Orthorhombic Ga6NPSb4 from first principles

Ga6NPSb4 was modelled from In6NPSb4 (Pmm2; itself made from InSb by substitution) by replacing In by Ga.

Method
The geometry is from r2SCAN (our DFT code, 500 eV cutoff) under symmetry constraints. Values from PBEsol (our DFT code), the machine-learned potential PET-OMat-S and SOGGA (VASP) follow a separate relaxation.

Computing times, on virtual CPUs of a shared AMD EPYC server
Method | k-points | One run
r2SCAN (our DFT code) | 7×2×5 | 1.9 min on 1 CPU
PBEsol (our DFT code) | 7×2×5 | 69 s on 1 CPU
SOGGA (VASP) | 7×2×5 | not given
HSE06 (our DFT code) | 7×2×5 | 1.9 min on 4 CPUs
PET-OMat-S | n/a | under 1 s on 1 CPU
One run is the wall time to compute the 12-atom cell from scratch, at fixed geometry with those k-points, plus any analysis of its bands, orbitals and charges, which differs between methods.

A machine-learned potential finds that this structure, once disturbed, distorts and gains at least 14 meV per atom. The formation energy's elemental references include orthorhombic P. SOGGA is a GGA for solids, which keeps the gradient expansion to second order. The density of states is a broadened average over interpolated bands, and can be 20% or more from the value at the Fermi level itself.

Structure
The crystal is orthorhombic (Pmm2). Its primitive cell in POSCAR format:
Ga6NPSb4
1.0
4.0774 0 0
0 12.2921 0
0 0 5.6874
N P Ga Sb
1 1 6 4
Direct
0.5 0.5 0.263
0 0 0.7417
0 0.8423 0.9705
0.5 0 0.5189
0 0.1577 0.9705
0.5 0.3715 0.4662
0 0.5 0.0891
0.5 0.6285 0.4662
0.5 0.824 0.2512
0.5 0.176 0.2512
0 0.3464 0.7558
0 0.6536 0.7558

Stability
At 0 K, r2SCAN finds it unstable, with imaginary vibration at the zone centre (down to 112i cm⁻¹).

Properties
Property | Method and value
Formation energy (eV/atom) | r2SCAN gives −0.163, PBEsol gives −0.084, PET-OMat-S gives −0.091, SOGGA gives −0.064
Volume per atom (Å³) | r2SCAN gives 23.75, PBEsol gives 23.45, PET-OMat-S gives 24.63, SOGGA gives 23.17
Density of states within 0.4 eV of E_F (states/eV per atom) | r2SCAN gives 0.09, PBEsol gives 0.11, SOGGA gives 0.11

It has no band gap in r2SCAN, and the states at the Fermi level are mainly Sb p and Ga p. It has none in HSE06 either.